Relaxed structures: HfZr3N4

In HfZr3N4, one Hf atom in 4 was replaced by Ti, Nb or Bi. All runs used one cell of 32 atoms, in which the atoms and the lattice relaxed.

HfZr3N4 (Cmmm), relaxed in r2SCAN (VASP):
{"group": "Cmmm", "cell": {"a": 6.471, "b": 9.14, "c": 3.227}, "sites": [["Hf", "2a", 0, 0, 0], ["N", "4h", 0.2411, 0, 0.5], ["N", "4i", 0, 0.2455, 0], ["Zr", "2b", 0, 0.5, 0], ["Zr", "4f", 0.25, 0.25, 0.5]]}

Ti substituting for Hf in HfZr3N4 (Cmmm), 1 in 4, relaxed in r2SCAN (VASP):
{"group": "Immm", "cell": {"a": 6.457, "b": 9.105, "c": 12.873}, "sites": [["Hf", "2c", 0, 0, 0.5], ["Hf", "4i", 0, 0, 0.2476], ["N", "4g", 0, 0.2445, 0], ["N", "4h", 0, 0.2467, 0.5], ["N", "8l", 0, 0.2455, 0.2512], ["N", "8m", 0.2401, 0, 0.3747], ["N", "8m", 0.243, 0, 0.1247], ["Ti", "2a", 0, 0, 0], ["Zr", "2b", 0, 0.5, 0.5], ["Zr", "2d", 0, 0.5, 0], ["Zr", "4j", 0, 0.5, 0.2477], ["Zr", "16o", 0.2471, 0.2481, 0.1239]]}

Ti substituting for Hf in HfZr3N4 (Cmmm), 1 in 4, relaxed in PBEsol (VASP):
{"group": "Immm", "cell": {"a": 6.409, "b": 9.044, "c": 12.787}, "sites": [["Hf", "2c", 0, 0, 0.5], ["Hf", "4i", 0, 0, 0.248], ["N", "4g", 0, 0.2445, 0], ["N", "4h", 0, 0.2473, 0.5], ["N", "8l", 0, 0.2464, 0.2508], ["N", "8m", 0.2425, 0, 0.3746], ["N", "8m", 0.2426, 0, 0.1239], ["Ti", "2a", 0, 0, 0], ["Zr", "2b", 0, 0.5, 0.5], ["Zr", "2d", 0, 0.5, 0], ["Zr", "4j", 0, 0.5, 0.2488], ["Zr", "16o", 0.2477, 0.2482, 0.1241]]}

Nb substituting for Hf in HfZr3N4 (Cmmm), 1 in 4, relaxed in r2SCAN (VASP):
{"group": "Immm", "cell": {"a": 6.467, "b": 9.116, "c": 12.898}, "sites": [["Hf", "2c", 0, 0, 0.5], ["Hf", "4i", 0, 0, 0.2469], ["N", "4g", 0, 0.2501, 0], ["N", "4h", 0, 0.2471, 0.5], ["N", "8l", 0, 0.2453, 0.2517], ["N", "8m", 0.2391, 0, 0.3746], ["N", "8m", 0.2498, 0, 0.1279], ["Nb", "2a", 0, 0, 0], ["Zr", "2b", 0, 0.5, 0.5], ["Zr", "2d", 0, 0.5, 0], ["Zr", "4j", 0, 0.5, 0.2457], ["Zr", "16o", 0.247, 0.2481, 0.1238]]}

Nb substituting for Hf in HfZr3N4 (Cmmm), 1 in 4, relaxed in PBEsol (VASP):
{"group": "Immm", "cell": {"a": 6.417, "b": 9.057, "c": 12.812}, "sites": [["Hf", "2c", 0, 0, 0.5], ["Hf", "4i", 0, 0, 0.2477], ["N", "4g", 0, 0.249, 0], ["N", "4h", 0, 0.2475, 0.5], ["N", "8l", 0, 0.2461, 0.2512], ["N", "8m", 0.2418, 0, 0.3745], ["N", "8m", 0.2477, 0, 0.1263], ["Nb", "2a", 0, 0, 0], ["Zr", "2b", 0, 0.5, 0.5], ["Zr", "2d", 0, 0.5, 0], ["Zr", "4j", 0, 0.5, 0.2477], ["Zr", "16o", 0.2478, 0.2485, 0.1241]]}

Bi substituting for Hf in HfZr3N4 (Cmmm), 1 in 4, relaxed in r2SCAN (VASP):
{"group": "Immm", "cell": {"a": 6.52, "b": 9.213, "c": 13.03}, "sites": [["Bi", "2a", 0, 0, 0], ["Hf", "2c", 0, 0, 0.5], ["Hf", "4i", 0, 0, 0.2529], ["N", "4g", 0, 0.2572, 0], ["N", "4h", 0, 0.2456, 0.5], ["N", "8l", 0, 0.2466, 0.2494], ["N", "8m", 0.2395, 0, 0.3765], ["N", "8m", 0.2446, 0.5, 0.3666], ["Zr", "2b", 0, 0.5, 0.5], ["Zr", "2d", 0, 0.5, 0], ["Zr", "4j", 0, 0.5, 0.2432], ["Zr", "16o", 0.2466, 0.2483, 0.3733]]}

Bi substituting for Hf in HfZr3N4 (Cmmm), 1 in 4, relaxed in PBEsol (VASP):
{"group": "Immm", "cell": {"a": 6.475, "b": 9.149, "c": 12.942}, "sites": [["Bi", "2a", 0, 0, 0], ["Hf", "2c", 0, 0, 0.5], ["Hf", "4i", 0, 0, 0.253], ["N", "4g", 0, 0.2575, 0], ["N", "4h", 0, 0.2464, 0.5], ["N", "8l", 0, 0.2475, 0.2491], ["N", "8m", 0.2419, 0, 0.3766], ["N", "8m", 0.2436, 0.5, 0.3671], ["Zr", "2b", 0, 0.5, 0.5], ["Zr", "2d", 0, 0.5, 0], ["Zr", "4j", 0, 0.5, 0.2439], ["Zr", "16o", 0.2465, 0.2483, 0.3734]]}
